Computed properties of InGaB2As3Sb (P1)

This crystal was modelled from In2B2As3Sb (Cm; itself made from InAs by substitution) by replacing 50% of the In by Ga in an ordered pattern.

How was it computed?
The geometry is from r2SCAN (VASP, 520 eV cutoff). Values from PBEsol (VASP) and the machine-learned potential MACE-MPA-0 follow a separate relaxation.

Computing times, on virtual CPUs of a shared Intel Xeon server
Method | k-points | One run
r2SCAN (VASP) | 5×5×5 | not given
PBEsol (VASP) | 5×5×5 | not given
OFR2 (VASP) | 5×5×5 | not given
r2SCAN+D3(BJ) (GPAW) | 5×5×5 | 16 min on 8 CPUs
MACE-MPA-0 | n/a | under 1 s on 1 CPU
One run is the wall time to compute the 16-atom cell from scratch, at fixed geometry with those k-points, plus any analysis of its bands, orbitals and charges, which differs between methods.

Optical values are for the mean permittivity over polarisations, from direct transitions, broadened by 0.1 eV or more, and lack excitons, local fields and phonons. They have a k-mesh of their own (8×8×8), which can leave them a few per cent off. Free electrons have Gaussian fillings of 0.2 eV here, and an assumed damping of 0.1 eV. In tests on known metals, the reflectance of orange or red light was typically 5 points off, but up to 30 in coloured ones such as copper and gold.

What does the calculation predict?
Method | Formation energy (eV/atom) | Volume per atom (Å³) | Reflectance at 589 nm (%) | Refractive index at 589 nm
r2SCAN | 0.064 | 20.31 | 37.9 | 4.11
PBEsol | 0.151 | 19.96 | 41.7 | 4.34
MACE-MPA-0 | 0.144 | 20.60 | n/a | n/a

It has no band gap in r2SCAN. MS2 in the program VASP has no result, as its relaxation didn't settle in 14 steps.

What is known of its stability?
At 0 K, MACE-MPA-0 finds no imaginary vibration in a supercell of 32 atoms. In r2SCAN it is unstable against its elements.

Where are the atoms?
The crystal is triclinic, P1 (No. 1), with a = 6.650 Å, b = 7.561 Å, c = 7.808 Å, α = 61.1°, β = 74.0°, γ = 73.5°. Its sites are B (0.913, 0.187, 0.172), (0.904, 0.688, 0.168), (0.356, 0.939, 0.945), (0.366, 0.432, 0.950); As (0.024, 0.988, 0.015), (0.032, 0.477, 0.025), (0.995, 0.030, 0.457), (0.957, 0.521, 0.462), (0.447, 0.744, 0.790), (0.467, 0.231, 0.800); Ga (0.377, 0.935, 0.447), (0.861, 0.185, 0.691); In (0.358, 0.432, 0.459), (0.860, 0.690, 0.698); Sb (0.548, 0.256, 0.213), (0.536, 0.766, 0.208).